Crystal record: NaTlCl3 (Fm-3m)

This crystal was built from CsTlF3 (Fm-3m) by replacing F by Cl, then replacing Cs by Na.

The geometry is from r2SCAN (VASP, 520 eV cutoff) under symmetry constraints. Single-point runs followed with the hybrid HSE06@PBE (GPAW). Values from PBEsol (VASP) follow a separate relaxation.

Computing times, on virtual CPUs of a shared server
Method | k-points | One run
r2SCAN (VASP) | 4×4×4 | not given
r2SCAN (GPAW) | 4×4×4 | 3.8 min on 4 CPUs
PBEsol (VASP) | 4×4×4 | not given
rSCAN (VASP) | 4×4×4 | not given
HSE06@PBE (GPAW) | 2×2×2 | 87 s on 2 CPUs
One run is the wall time to compute the 10-atom cell from scratch, at fixed geometry with those k-points, plus any analysis of its bands, orbitals and charges, which differs between methods.

A machine-learned potential finds that this structure, once disturbed, distorts and gains at least 184 meV per atom. Spin-orbit coupling is left out of the properties listed below, though the crystal holds Tl.

Property | r2SCAN | HSE06@PBE | PBEsol
Band gap (eV) | 1.07 | 1.46 | 0.56
Formation energy (eV/atom) | −1.206 | n/a | −1.045
Volume per atom (Å³) | 33.63 | n/a | 32.50
Harmonic-mean electron mass (m_e) | 0.284 | n/a | 0.232
Harmonic-mean hole mass (m_e) | 0.60 | n/a | 0.52
Highest TO phonon at Γ (cm⁻¹) | n/a | n/a | 230

In r2SCAN the gap is indirect; the valence edge is mainly Cl p and Tl s; the conduction edge is mainly Tl s and Cl p. Local-orbital LDA in the program SIESTA disagrees on the band gap, giving 0.17 eV.

At 0 K, PBEsol finds it unstable, with imaginary vibration at the zone centre (down to 91i cm⁻¹).

data_NaTlCl3
_symmetry_space_group_name_H-M 'Fm-3m'
_symmetry_Int_Tables_number 225
_cell_length_a 11.038
_cell_length_b 11.038
_cell_length_c 11.038
_cell_angle_alpha 90
_cell_angle_beta 90
_cell_angle_gamma 90
loop_
_atom_site_label
_atom_site_fract_x
_atom_site_fract_y
_atom_site_fract_z
Cl1 0 0 0.2352
Na1 0.25 0.25 0.25
Tl1 0 0 0.5
Tl2 0 0 0

Tl has 6 Cl at 2.60 to 2.92 Å.